Computed properties of Rb4Pd2SeS3 (Cm)

Rb4Pd2SeS3 was modelled from K2PdS2 (Immm) by replacing K by Rb, then replacing 25% of the S by Se in an ordered pattern.

How was it computed?
We optimised the atoms and lattice with plane-wave r2SCAN, keeping the symmetry. For comparison we relaxed it with the hybrid HSE06 and PBEsol.

Computing times, on virtual CPUs of a shared AMD EPYC server
Method | k-points | One run
r2SCAN | 5×5×4 | 2.1 min on 1 CPU
PBEsol | 5×5×4 | 61 s on 1 CPU
r2SCAN+D3(BJ) | 5×5×4 | 63 s on 1 CPU
HSE06 | 3×3×2 | 90 s on 1 CPU
One run is the wall time to compute the 10-atom cell from scratch, at fixed geometry with those k-points, plus any analysis of its bands, orbitals and charges, which differs between methods. Semilocal runs correct the energies, forces and stresses of HSE06 for a coarse k-mesh, and a single run's time leaves them out.

The formation energy's elemental references include the S8 molecule. The HSE06 k-mesh is coarse, which can put its gap about 0.05 eV off.

Where are the atoms?
{"space_group": "Cm (No. 8)", "abc_angstrom": [8.313, 9.925, 7.38], "angles": [90, 116.39, 90], "sites": [["Se", "2a", 0.2146, 0, 0.108], ["S", "2a", 0.2021, 0, 0.601], ["S", "2a", 0.7849, 0, 0.3927], ["S", "2a", 0.7917, 0, 0.8956], ["Rb", "4b", 0.0039, 0.31, 0.9978], ["Rb", "4b", 0.0055, 0.3073, 0.5064], ["Pd", "2a", 0.9937, 0, 0.2507], ["Pd", "2a", 0.9942, 0, 0.7436]]}

What does the calculation predict?
Band gap (eV): r2SCAN gives 1.26, HSE06 gives 2.17, PBEsol gives 0.99
Formation energy (eV/atom): r2SCAN gives −1.067, HSE06 gives −1.024, PBEsol gives −0.920
Volume per atom (Å³): r2SCAN gives 27.27, HSE06 gives 27.46, PBEsol gives 26.37
Mean static permittivity: r2SCAN gives 8.6, PBEsol gives 9.6
Bulk modulus (GPa): HSE06 gives 32, PBEsol gives 34

In r2SCAN the gap is indirect; the valence edge is mainly S p and Pd d.

What is known of its stability?
At 0 K, r2SCAN finds no imaginary vibration at the zone centre. Its r2SCAN energy of mixing from Rb2PdS2 and Rb2PdSe2 in the Immm structure is +4 meV/atom.